Relaxed structures: YV6Sn6

In YV6Sn6, one Sn atom in 18 (6-fold site) was replaced by Ga, Sb or Bi. All runs used one cell of 39 atoms, in which the atoms and the lattice relaxed.

YV6Sn6 (P6/mmm), relaxed in r2SCAN:
{"group": "P6/mmm", "cell": {"a": 5.477, "c": 9.218}, "sites": [["Sn", "2c", "1/3", "2/3", 0], ["Sn", "2d", "1/3", "2/3", 0.5], ["Sn", "2e", 0, 0, 0.3299], ["V", "6i", 0, 0.5, 0.2486], ["Y", "1a", 0, 0, 0]]}

YV6Sn6 (P6/mmm), relaxed in PBEsol:
{"group": "P6/mmm", "cell": {"a": 5.434, "c": 9.143}, "sites": [["Sn", "2c", "1/3", "2/3", 0], ["Sn", "2d", "1/3", "2/3", 0.5], ["Sn", "2e", 0, 0, 0.33], ["V", "6i", 0, 0.5, 0.2486], ["Y", "1a", 0, 0, 0]]}

YV6Sn6 (P6/mmm), relaxed in r2SCAN+SOC:
{"group": "P6/mmm", "cell": {"a": 5.477, "c": 9.214}, "sites": [["Sn", "2c", "1/3", "2/3", 0], ["Sn", "2d", "1/3", "2/3", 0.5], ["Sn", "2e", 0, 0, 0.3299], ["V", "6i", 0, 0.5, 0.2486], ["Y", "1a", 0, 0, 0]]}

Ga substituting for Sn (6-fold site) in YV6Sn6 (P6/mmm), 1 in 18, relaxed in r2SCAN:
{"group": "P-62m", "cell": {"a": 9.459, "c": 9.199}, "sites": [["Ga", "1a", 0, 0, 0], ["Sn", "1b", 0, 0, 0.5], ["Sn", "2c", "1/3", "2/3", 0], ["Sn", "2d", "1/3", "2/3", 0.5], ["Sn", "3f", 0, 0.3302, 0], ["Sn", "3g", 0, 0.3313, 0.5], ["Sn", "6i", 0, 0.6667, 0.329], ["V", "6i", 0, 0.1618, 0.2451], ["V", "12l", 0.1675, 0.5009, 0.2483], ["Y", "3f", 0, 0.6697, 0]]}

Ga substituting for Sn (6-fold site) in YV6Sn6 (P6/mmm), 1 in 18, relaxed in PBEsol:
{"group": "P-62m", "cell": {"a": 9.386, "c": 9.123}, "sites": [["Ga", "1a", 0, 0, 0], ["Sn", "1b", 0, 0, 0.5], ["Sn", "2c", "1/3", "2/3", 0], ["Sn", "2d", "1/3", "2/3", 0.5], ["Sn", "3f", 0, 0.3301, 0], ["Sn", "3g", 0, 0.3313, 0.5], ["Sn", "6i", 0, 0.6666, 0.3294], ["V", "6i", 0, 0.1613, 0.245], ["V", "12l", 0.1678, 0.5012, 0.2482], ["Y", "3f", 0, 0.6695, 0]]}

Ga substituting for Sn (6-fold site) in YV6Sn6 (P6/mmm), 1 in 18, relaxed in r2SCAN+SOC:
{"group": "P-62m", "cell": {"a": 9.457, "c": 9.196}, "sites": [["Ga", "1a", 0, 0, 0], ["Sn", "1b", 0, 0, 0.5], ["Sn", "2c", "1/3", "2/3", 0], ["Sn", "2d", "1/3", "2/3", 0.5], ["Sn", "3f", 0, 0.3302, 0], ["Sn", "3g", 0, 0.3313, 0.5], ["Sn", "6i", 0, 0.6667, 0.3288], ["V", "6i", 0, 0.1618, 0.2452], ["V", "12l", 0.1675, 0.5009, 0.2484], ["Y", "3f", 0, 0.6697, 0]]}

Sb substituting for Sn (6-fold site) in YV6Sn6 (P6/mmm), 1 in 18, relaxed in r2SCAN:
{"group": "P-62m", "cell": {"a": 9.492, "c": 9.196}, "sites": [["Sb", "1a", 0, 0, 0], ["Sn", "1b", 0, 0, 0.5], ["Sn", "2c", "1/3", "2/3", 0], ["Sn", "2d", "1/3", "2/3", 0.5], ["Sn", "3f", 0, 0.3374, 0], ["Sn", "3g", 0, 0.3328, 0.5], ["Sn", "6i", 0, 0.6665, 0.3318], ["V", "6i", 0, 0.167, 0.247], ["V", "12l", 0.1668, 0.4999, 0.2486], ["Y", "3f", 0, 0.6691, 0]]}

Sb substituting for Sn (6-fold site) in YV6Sn6 (P6/mmm), 1 in 18, relaxed in PBEsol:
{"group": "P-62m", "cell": {"a": 9.416, "c": 9.125}, "sites": [["Sb", "1a", 0, 0, 0], ["Sn", "1b", 0, 0, 0.5], ["Sn", "2c", "1/3", "2/3", 0], ["Sn", "2d", "1/3", "2/3", 0.5], ["Sn", "3f", 0, 0.337, 0], ["Sn", "3g", 0, 0.3327, 0.5], ["Sn", "6i", 0, 0.6666, 0.3318], ["V", "6i", 0, 0.1669, 0.247], ["V", "12l", 0.1669, 0.4999, 0.2485], ["Y", "3f", 0, 0.669, 0]]}

Sb substituting for Sn (6-fold site) in YV6Sn6 (P6/mmm), 1 in 18, relaxed in r2SCAN+SOC:
{"group": "P-62m", "cell": {"a": 9.491, "c": 9.192}, "sites": [["Sb", "1a", 0, 0, 0], ["Sn", "1b", 0, 0, 0.5], ["Sn", "2c", "1/3", "2/3", 0], ["Sn", "2d", "1/3", "2/3", 0.5], ["Sn", "3f", 0, 0.6626, 0], ["Sn", "3g", 0, 0.6672, 0.5], ["Sn", "6i", 0, 0.3335, 0.3318], ["V", "6i", 0, 0.8331, 0.2471], ["V", "12l", 0.1668, 0.667, 0.2487], ["Y", "3f", 0, 0.3309, 0]]}

Bi substituting for Sn (6-fold site) in YV6Sn6 (P6/mmm), 1 in 18, relaxed in r2SCAN:
{"group": "P-62m", "cell": {"a": 9.507, "c": 9.216}, "sites": [["Bi", "1a", 0, 0, 0], ["Sn", "1b", 0, 0, 0.5], ["Sn", "2c", "1/3", "2/3", 0], ["Sn", "2d", "1/3", "2/3", 0.5], ["Sn", "3f", 0, 0.338, 0], ["Sn", "3g", 0, 0.3341, 0.5], ["Sn", "6i", 0, 0.6667, 0.3314], ["V", "6i", 0, 0.1704, 0.2493], ["V", "12l", 0.1658, 0.499, 0.2488], ["Y", "3f", 0, 0.6667, 0]]}

Bi substituting for Sn (6-fold site) in YV6Sn6 (P6/mmm), 1 in 18, relaxed in PBEsol:
{"group": "P-62m", "cell": {"a": 9.431, "c": 9.144}, "sites": [["Bi", "1a", 0, 0, 0], ["Sn", "1b", 0, 0, 0.5], ["Sn", "2c", "1/3", "2/3", 0], ["Sn", "2d", "1/3", "2/3", 0.5], ["Sn", "3f", 0, 0.3377, 0], ["Sn", "3g", 0, 0.3341, 0.5], ["Sn", "6i", 0, 0.6667, 0.3314], ["V", "6i", 0, 0.1703, 0.2494], ["V", "12l", 0.1661, 0.4992, 0.2487], ["Y", "3f", 0, 0.6665, 0]]}

Bi substituting for Sn (6-fold site) in YV6Sn6 (P6/mmm), 1 in 18, relaxed in r2SCAN+SOC:
{"group": "P-62m", "cell": {"a": 9.506, "c": 9.211}, "sites": [["Bi", "1a", 0, 0, 0], ["Sn", "1b", 0, 0, 0.5], ["Sn", "2c", "1/3", "2/3", 0], ["Sn", "2d", "1/3", "2/3", 0.5], ["Sn", "3f", 0, 0.3382, 0], ["Sn", "3g", 0, 0.3341, 0.5], ["Sn", "6i", 0, 0.6667, 0.3315], ["V", "6i", 0, 0.1704, 0.2493], ["V", "12l", 0.1658, 0.4989, 0.2488], ["Y", "3f", 0, 0.667, 0]]}
